SrPbNb4O12 (P2/m)

SrPbNb4O12 was built from BaNb2O6 (P21/c) by replacing 50% of the Ba by Sr in an ordered pattern, then replacing Ba by Pb.

Method
The geometry is from r2SCAN (VASP, 520 eV cutoff) under symmetry constraints. Single-point runs followed with the hybrid HSE06 (VASP). Values from PBEsol (VASP) follow a separate relaxation.

Computing times, on virtual CPUs of a shared AMD EPYC server
Method | k-points | One run
r2SCAN (VASP) | 6×4×2 | not given
r2SCAN (GPAW) | 6×4×2 | 33 min on 8 CPUs
PBEsol (VASP) | 6×4×2 | not given
LAK (VASP) | 6×4×2 | not given
HSE06 (VASP) | 3×2×1 | not given
N12-SX (VASP) | 3×2×1 | not given
HSE06+BSE (VASP) | 6×4×2 | not given
One run is the wall time to compute the 18-atom cell from scratch, at fixed geometry with those k-points, plus any analysis of its bands, orbitals and charges, which differs between methods. The time of a method with +BSE in its name includes its semilocal bands and screening, but not the run whose gap it borrows.

A machine-learned potential finds that this structure, once disturbed, distorts and gains at least 21 meV per atom. Spin-orbit coupling is left out of the properties listed below, though the crystal holds Pb.

Structure
data_SrPbNb4O12
_symmetry_space_group_name_H-M 'P2/m'
_symmetry_Int_Tables_number 10
_cell_length_a 5.863
_cell_length_b 3.854
_cell_length_c 10.737
_cell_angle_alpha 90
_cell_angle_beta 90.14
_cell_angle_gamma 90
loop_
_atom_site_label
_atom_site_fract_x
_atom_site_fract_y
_atom_site_fract_z
O1 0.4 0 0.1384
O2 0.096 0 0.6402
O3 0.106 0.5 0.1984
O4 0.6093 0.5 0.299
O5 0.7108 0.5 0.039
O6 0.2102 0.5 0.4616
Nb1 0.0439 0.5 0.6489
Nb2 0.4557 0.5 0.147
Sr1 0 0 0
Pb1 0.5 0 0.5

Properties
Method | Band gap (eV) | Formation energy (eV/atom) | Volume per atom (Å³) | Harmonic-mean electron mass (m_e)
r2SCAN | 2.91 | −2.904 | 13.48 | 0.858
HSE06 | 3.83 | n/a | n/a | n/a
PBEsol | 2.41 | −2.718 | 13.31 | 0.786

In r2SCAN the gap is indirect; the valence edge is mainly O p; the conduction edge is mainly Nb d. LMBJ in the program VASP has no result, as it failed a test of convergence. Excitons were added by the Bethe-Salpeter equation (HSE06+BSE, in VASP), on r2SCAN bands moved rigidly to the gap of HSE06. In tests, such excitons' binding energies lay 10 to 90% above those of published calculations. The ions are held still. In a polar crystal their screening weakens the real binding, at times severalfold if it is well under 1 eV. The equation's k-mesh and limited bands can put its refractive index 5% off, or 10% near the absorption edge. HSE06's gap is often 1 to 3 eV too narrow in a wide-gap crystal, and about 1 eV in a thin film, which puts the excitons too low by as much, and an index up to 15% too high. In HSE06+BSE, the lowest direct exciton's binding energy is 0.54 eV and the mean refractive index at 589 nm is 2.41. The binding energy counts from the smallest direct gap, and that exciton is dark or weak.

Stability
At 0 K, the machine-learned potential SevenNet-l3i5 finds it unstable, with imaginary vibration at the zone centre (down to 27i cm⁻¹).